Monoclinic CdZn4Al2 from first principles

CdZn4Al2 was modelled from MgZn4Al2 (C2/m) by replacing Mg by Cd.

We optimised the atoms and lattice with plane-wave PBEsol, keeping the symmetry. For comparison we relaxed it with the machine-learned potential PET-OMAD-S.

Computing times, on virtual CPUs of a shared AMD EPYC server
Method | k-points | One run
PBEsol | 8×8×9 | 62 s on 1 CPU
r2SCAN | 8×8×9 | 58 s on 1 CPU
HSE06 | 7×7×7 | 67 s on 4 CPUs
PET-OMAD-S | n/a | under 1 s on 1 CPU
One run is the wall time to compute the 7-atom cell from scratch, at fixed geometry with those k-points, plus any analysis of its bands, orbitals and charges, which differs between methods.

The relaxed crystal lies within 0.1 Å of the higher symmetry I4/mmm. In a test of crystals so near a higher symmetry, about one in twenty had stopped over 1 meV per atom short of its minimum. PBEsol: This metal's shear constants change too much with the k-mesh or smearing to give. The resistivity is only the part that phonons cause in a perfect, ordered crystal, by the Boltzmann equation with harmonic phonons and no thermal expansion. In tests, half of 74 compounds measured 1.1 to 2 times r2SCAN's value, or 1.2 to 2.1 times PBEsol's, in part from their defects. A quarter measured more, carbides often several times as much, and a few about a third less than was computed. The mean over directions is the inverse of the mean conductivity, and is near a polycrystal's value.

The crystal is monoclinic (C2/m). Its primitive cell in fractional coordinates:
a, b, c = 5.328, 5.328, 5.231 Å; α, β, γ = 118.93°, 118.93°, 76.46°
Cd 0 0 0
Al 0.4982 0.4982 0.2482
Al 0.5018 0.5018 0.7518
Zn 0 0.3914 0.6951
Zn 0 0.6086 0.3049
Zn 0.6086 0 0.3049
Zn 0.3914 0 0.6951

At 0 K, PBEsol finds no imaginary vibration in a supercell of 56 atoms, though PET-OMAD-S finds a vibration that is very soft or unstable. In PBEsol it is unstable against its elements.

Method | Formation energy (eV/atom) | Volume per atom (Å³) | Resistivity from phonons at 300 K (mean over directions), in μΩ cm | Bulk modulus (GPa)
PBEsol | 0.089 | 16.25 | 10.9 | 76
PET-OMAD-S | 0.076 | 16.37 | n/a | 71

It has no band gap in PBEsol. It has none in HSE06 either.